Crystal record: MgCd5S3Te3 (Pm)

The starting structure is that of CdTe (F-43m), with 1/2 of the Te replaced by S and 1/6 of the Cd replaced by Mg in one ordered arrangement.

The geometry is from PBE (Quantum ESPRESSO, 45 Ry cutoff) under symmetry constraints. Values from the machine-learned potential MACE-MPA-0 follow a separate relaxation.

Computing times, on virtual CPUs of a shared server
Method | k-points | One run
PBE (Quantum ESPRESSO) | 4×6×3 | 3 min on 8 CPUs
LAK (VASP) | 4×6×3 | not given
MACE-MPA-0 | n/a | under 1 s on 1 CPU
One run is the wall time to compute the 12-atom cell from scratch, at fixed geometry with those k-points, plus any analysis of its bands, orbitals and charges, which differs between methods.

The formation energy's elemental references include the S8 molecule.

Method | Formation energy (eV/atom) | Bulk modulus (GPa)
PBE | −0.627 | n/a
MACE-MPA-0 | −0.647 | 41

Local-orbital PBE in the program CP2K has no result, as its relaxation didn't settle in 14 steps.

At 0 K, MACE-MPA-0 finds no imaginary vibration in a supercell of 24 atoms.

The crystal is monoclinic (Pm). Its primitive cell in POSCAR format:
MgCd5S3Te3
1.0
7.631 0 0.0498
0 -4.4216 0
-0.0702 0 -10.774
Mg S Cd Te
1 3 5 3
Direct
0.8655 0.5 0.6644
0.1517 0.5 0.0682
0.9893 0 0.7418
0.8469 0.5 0.4338
0.0096 0 0.9824
0.6938 0 0.3624
0.4786 0.5 0.0132
0.3101 0 0.669
0.1396 0.5 0.3088
0.5115 0.5 0.7506
0.326 0 0.4065
0.6773 0 0.0986

Mg has 3 S at 2.49 to 2.54 and 1 Te at 2.87 Å.